Relaxed structures: MgBeGe2P4

Biaxial strain was applied to MgBeGe2P4 in the (110) plane. Positive strain is tensile. The atoms and the rest of the lattice relaxed, so that the only stress is the imposed one.

MgBeGe2P4 (I-4), relaxed in HSE06:
{"group": "I-4", "cell": {"a": 5.419, "c": 10.708}, "sites": [["Be", "2d", 0, 0.5, 0.75], ["Ge", "2b", 0, 0, 0.5], ["Ge", "2c", 0, 0.5, 0.25], ["Mg", "2a", 0, 0, 0], ["P", "8g", 0.2271, 0.2487, 0.6344]]}

MgBeGe2P4 (I-4), -2% biaxial strain in the (110) plane, relaxed in HSE06:
{"group": "C2", "cell": {"a": 7.51, "b": 10.494, "c": 5.401, "beta": 134.03}, "sites": [["Be", "2b", 0, 0.2503, 0.5], ["Ge", "2a", 0, 0.5004, 0], ["Ge", "2b", 0, 0.7512, 0.5], ["Mg", "2a", 0, 0.0034, 0], ["P", "4c", 0.2285, 0.3641, 0.9786], ["P", "4c", 0.2486, 0.6332, 0.4736]]}

MgBeGe2P4 (I-4), -2% biaxial strain in the (110) plane, relaxed in PBEsol:
{"group": "C2", "cell": {"a": 7.491, "b": 10.484, "c": 5.389, "beta": 133.98}, "sites": [["Be", "2b", 0, 0.2506, 0.5], ["Ge", "2a", 0, 0.5003, 0], ["Ge", "2b", 0, 0.7511, 0.5], ["Mg", "2a", 0, 0.0038, 0], ["P", "4c", 0.2277, 0.3635, 0.9759], ["P", "4c", 0.2499, 0.1336, 0.5263]]}

MgBeGe2P4 (I-4), -2% biaxial strain in the (110) plane, relaxed in r2SCAN:
{"group": "C2", "cell": {"a": 7.522, "b": 10.501, "c": 5.409, "beta": 134.03}, "sites": [["Be", "2b", 0, 0.2502, 0.5], ["Ge", "2a", 0, 0.5004, 0], ["Ge", "2b", 0, 0.7512, 0.5], ["Mg", "2a", 0, 0.0034, 0], ["P", "4c", 0.2289, 0.3643, 0.9792], ["P", "4c", 0.2482, 0.6331, 0.4736]]}

MgBeGe2P4 (I-4), -1% biaxial strain in the (110) plane, relaxed in HSE06:
{"group": "C2", "cell": {"a": 7.587, "b": 10.601, "c": 5.409, "beta": 134.52}, "sites": [["Be", "2b", 0, 0.2501, 0.5], ["Ge", "2a", 0, 0.5002, 0], ["Ge", "2b", 0, 0.7506, 0.5], ["Mg", "2a", 0, 0.0016, 0], ["P", "4c", 0.2277, 0.3649, 0.9784], ["P", "4c", 0.2487, 0.6339, 0.4747]]}

MgBeGe2P4 (I-4), -1% biaxial strain in the (110) plane, relaxed in PBEsol:
{"group": "C2", "cell": {"a": 7.568, "b": 10.591, "c": 5.396, "beta": 134.5}, "sites": [["Be", "2b", 0, 0.2503, 0.5], ["Ge", "2a", 0, 0.5001, 0], ["Ge", "2b", 0, 0.7505, 0.5], ["Mg", "2a", 0, 0.0018, 0], ["P", "4c", 0.2267, 0.3643, 0.9756], ["P", "4c", 0.2497, 0.1343, 0.5249]]}

MgBeGe2P4 (I-4), -1% biaxial strain in the (110) plane, relaxed in r2SCAN:
{"group": "C2", "cell": {"a": 7.598, "b": 10.608, "c": 5.417, "beta": 134.52}, "sites": [["Be", "2b", 0, 0.25, 0.5], ["Ge", "2a", 0, 0.5002, 0], ["Ge", "2b", 0, 0.7506, 0.5], ["Mg", "2a", 0, 0.0016, 0], ["P", "4c", 0.2281, 0.3651, 0.9791], ["P", "4c", 0.2483, 0.6337, 0.4748]]}

MgBeGe2P4 (I-4), +1% biaxial strain in the (110) plane, relaxed in HSE06:
{"group": "C2", "cell": {"a": 7.619, "b": 10.815, "c": 5.43, "beta": 134.55}, "sites": [["Be", "2b", 0, 0.75, 0.5], ["Ge", "2a", 0, 0.4998, 0], ["Ge", "2b", 0, 0.2495, 0.5], ["Mg", "2a", 0, 0.9986, 0], ["P", "4c", 0.2281, 0.6348, 0.9794], ["P", "4c", 0.2481, 0.3662, 0.4747]]}

MgBeGe2P4 (I-4), +1% biaxial strain in the (110) plane, relaxed in PBEsol:
{"group": "C2", "cell": {"a": 7.596, "b": 10.805, "c": 5.415, "beta": 134.53}, "sites": [["Be", "2b", 0, 0.7498, 0.5], ["Ge", "2a", 0, 0.4999, 0], ["Ge", "2b", 0, 0.2495, 0.5], ["Mg", "2a", 0, 0.9984, 0], ["P", "4c", 0.227, 0.6354, 0.9764], ["P", "4c", 0.2499, 0.3658, 0.4751]]}

MgBeGe2P4 (I-4), +1% biaxial strain in the (110) plane, relaxed in r2SCAN:
{"group": "C2", "cell": {"a": 7.631, "b": 10.822, "c": 5.438, "beta": 134.55}, "sites": [["Be", "2b", 0, 0.7501, 0.5], ["Ge", "2a", 0, 0.4998, 0], ["Ge", "2b", 0, 0.2495, 0.5], ["Mg", "2a", 0, 0.9986, 0], ["P", "4c", 0.2285, 0.6346, 0.98], ["P", "4c", 0.2479, 0.3664, 0.4748]]}

MgBeGe2P4 (I-4), +2% biaxial strain in the (110) plane, relaxed in HSE06:
{"group": "C2", "cell": {"a": 7.579, "b": 10.922, "c": 5.444, "beta": 134.11}, "sites": [["Be", "2b", 0, 0.7501, 0.5], ["Ge", "2a", 0, 0.4996, 0], ["Ge", "2b", 0, 0.249, 0.5], ["Mg", "2a", 0, 0.9973, 0], ["P", "4c", 0.2292, 0.6352, 0.9806], ["P", "4c", 0.2475, 0.3668, 0.4737]]}

MgBeGe2P4 (I-4), +2% biaxial strain in the (110) plane, relaxed in PBEsol:
{"group": "C2", "cell": {"a": 7.553, "b": 10.912, "c": 5.426, "beta": 134.07}, "sites": [["Be", "2b", 0, 0.7498, 0.5], ["Ge", "2a", 0, 0.4997, 0], ["Ge", "2b", 0, 0.2491, 0.5], ["Mg", "2a", 0, 0.997, 0], ["P", "4c", 0.2282, 0.6358, 0.9774], ["P", "4c", 0.2494, 0.3664, 0.474]]}

MgBeGe2P4 (I-4), +2% biaxial strain in the (110) plane, relaxed in r2SCAN:
{"group": "C2", "cell": {"a": 7.591, "b": 10.929, "c": 5.452, "beta": 134.11}, "sites": [["Be", "2b", 0, 0.7502, 0.5], ["Ge", "2a", 0, 0.4997, 0], ["Ge", "2b", 0, 0.249, 0.5], ["Mg", "2a", 0, 0.9973, 0], ["P", "4c", 0.2296, 0.635, 0.9811], ["P", "4c", 0.2473, 0.3669, 0.4739]]}

MgBeGe2P4 (I-4), +2% biaxial strain in the (110) plane, other dimensions held, relaxed in HSE06:
{"group": "C2", "cell": {"a": 7.664, "b": 10.922, "c": 5.474, "beta": 134.43}, "sites": [["Be", "2b", 0, 0.7498, 0.5], ["Ge", "2a", 0, 0.5003, 0], ["Ge", "2b", 0, 0.2507, 0.5], ["Mg", "2a", 0, 0.0017, 0], ["P", "4c", 0.2269, 0.6335, 0.474], ["P", "4c", 0.2477, 0.3653, 0.019]]}

MgBeGe2P4 (I-4), +2% biaxial strain in the (110) plane, other dimensions held, relaxed in PBEsol:
{"group": "C2", "cell": {"a": 7.644, "b": 10.912, "c": 5.46, "beta": 134.43}, "sites": [["Be", "2b", 0, 0.7501, 0.5], ["Ge", "2a", 0, 0.5002, 0], ["Ge", "2b", 0, 0.2506, 0.5], ["Mg", "2a", 0, 0.0018, 0], ["P", "4c", 0.2255, 0.634, 0.4745], ["P", "4c", 0.2498, 0.3647, 0.0221]]}

MgBeGe2P4 (I-4), +2% biaxial strain in the (110) plane, other dimensions held, relaxed in r2SCAN:
{"group": "C2", "cell": {"a": 7.675, "b": 10.929, "c": 5.482, "beta": 134.43}, "sites": [["Be", "2b", 0, 0.7502, 0.5], ["Ge", "2a", 0, 0.4998, 0], ["Ge", "2b", 0, 0.2493, 0.5], ["Mg", "2a", 0, 0.9983, 0], ["P", "4c", 0.2291, 0.6345, 0.9815], ["P", "4c", 0.247, 0.3667, 0.4742]]}
